Crystal record: NaLuAs2O7 (C2)

This crystal was built from NaScAs2O7 (C2) by replacing Sc by Lu.

Structure relaxed by r2SCAN in our DFT code. Also run on that structure: the hybrid HSE06 (our DFT code). Relaxed separately: PBEsol (our DFT code) and the machine-learned potential SevenNet-l3i5.

Computing times, on virtual CPUs of a shared AMD EPYC server
Method | k-points | One run
r2SCAN (our DFT code) | 5×5×6 | 2.4 min on 1 CPU
PBEsol (our DFT code) | 5×5×6 | 59 s on 1 CPU
mBEEF (VASP) | 5×5×6 | not given
r2SCAN+D3(BJ) (our DFT code) | 5×5×6 | 58 s on 1 CPU
HSE06 (our DFT code) | 3×3×3 | 60 s on 1 CPU
DD-RSH-CAM (our DFT code) | 3×3×3 | 1.8 min on 1 CPU
HSE06+BSE (VASP) | 5×5×5 | not given
SevenNet-l3i5 | n/a | under 1 s on 1 CPU
One run is the wall time to compute the 11-atom cell from scratch, at fixed geometry with those k-points, plus any analysis of its bands, orbitals and charges, which differs between methods. One run of DD-RSH-CAM (our DFT code) leaves out the run for its permittivity. The time of a method with +BSE in its name includes its semilocal bands and screening, but not the run whose gap it borrows.

The crystal is monoclinic, C2 (No. 5), with a = 7.072 Å, b = 9.025 Å, c = 4.923 Å, β = 102.1°. Its sites are O 2b (0, 0.784, 1/2), 4c (0.127, 0.205, 0.285), 4c (0.176, 0.554, 0.253), 4c (0.256, 0.852, 0.205); Na 2a (0, 0.003, 0); Lu 2a (0, 0.388, 0); As 4c (0.287, 0.216, 0.586). Na has 4 O at 2.32 to 2.36 Å; Lu has 6 O at 2.17 to 2.23 Å; As has 4 O at 1.66 to 1.76 Å.

Band gap (eV): r2SCAN gives 4.39, HSE06 gives 5.68, PBEsol gives 3.56
Formation energy (eV/atom): r2SCAN gives −2.149, PBEsol gives −2.002, SevenNet-l3i5 gives −1.984
Volume per atom (Å³): r2SCAN gives 13.96, PBEsol gives 14.00, SevenNet-l3i5 gives 14.44
Bulk modulus (GPa): PBEsol gives 83
Harmonic-mean electron mass (m_e): r2SCAN gives 0.468, PBEsol gives 0.457
Long-wavelength refractive index: r2SCAN gives 1.72, PBEsol gives 1.79
Shear modulus (GPa): PBEsol gives 36
Debye temperature from elasticity (K): PBEsol gives 371
Highest TO phonon at Γ (cm⁻¹): r2SCAN gives 916, PBEsol gives 885, SevenNet-l3i5 gives 873

In r2SCAN the gap is nearly direct; the valence edge is mainly O p. The hybrid DD-RSH-CAM in our DFT code disagrees on the band gap, giving 8.20 eV.

At 0 K, r2SCAN finds a vibration that is very soft or unstable.